Crystal record: CaAl3Au4 (P4/mmm)

This crystal was derived from CaMg3Au4 (P4/mmm) by replacing Mg by Al.

How was it computed?
Structure relaxed by r2SCAN in our DFT code. Relaxed separately: the hybrid HSE06 (our DFT code), PBEsol (our DFT code) and the machine-learned potential PET-MAD-S 1.6.

Computing times, on virtual CPUs of a shared AMD EPYC server
Method | k-points | One run
r2SCAN (our DFT code) | 8×8×6 | 56 s on 1 CPU
r2SCAN (VASP) | 8×8×6 | not given
PBEsol (our DFT code) | 8×8×6 | 32 s on 1 CPU
r2SCAN+D3(BJ)+SOC (our DFT code) | 8×8×6 | 66 s on 2 CPUs
HSE06 (our DFT code) | 7×7×5 | 33 s on 6 CPUs
HISS+SOC (our DFT code) | 7×7×5 | 98 s on 16 CPUs
PET-MAD-S 1.6 | n/a | under 1 s on 1 CPU
One run is the wall time to compute the 8-atom cell from scratch, at fixed geometry with those k-points, plus any analysis of its bands, orbitals and charges, which differs between methods.

A machine-learned potential finds that this structure, once disturbed, distorts and gains at least 62 meV per atom. HSE06 tends to make a metal's bands too wide and its moments too large, so a GGA is often nearer to measurement. The density of states is a broadened average over interpolated bands, and can be 20% or more from the value at the Fermi level itself.

Where are the atoms?
The crystal is tetragonal (P4/mmm). Its primitive cell in fractional coordinates:
a, b, c = 4.544, 4.544, 6.893 Å; α, β, γ = 90°, 90°, 90°
Al 0 0 0.5
Al 0.5 0.5 0
Al 0.5 0.5 0.5
Ca 0 0 0
Au 0 0.5 0.2805
Au 0 0.5 0.7195
Au 0.5 0 0.2805
Au 0.5 0 0.7195

What is known of its stability?
At 0 K, PBEsol finds a vibration that is very soft or unstable.

What does the calculation predict?
Property | Method and value
Formation energy (eV/atom) | r2SCAN gives −0.413, HSE06 gives −0.394, PBEsol gives −0.443, PET-MAD-S 1.6 gives −0.420
Volume per atom (Å³) | r2SCAN gives 17.79, HSE06 gives 17.93, PBEsol gives 17.51, PET-MAD-S 1.6 gives 17.85
Bulk modulus (GPa) | PBEsol gives 103, PET-MAD-S 1.6 gives 96
Density of states at E_F (states/eV per atom) | r2SCAN gives 0.31, HSE06 gives 0.28, PBEsol gives 0.33
Highest phonon at Γ (cm⁻¹) | HSE06 gives 263, PBEsol gives 268, PET-MAD-S 1.6 gives 267

It has no band gap in r2SCAN. It has none in HSE06 or HISS+SOC either.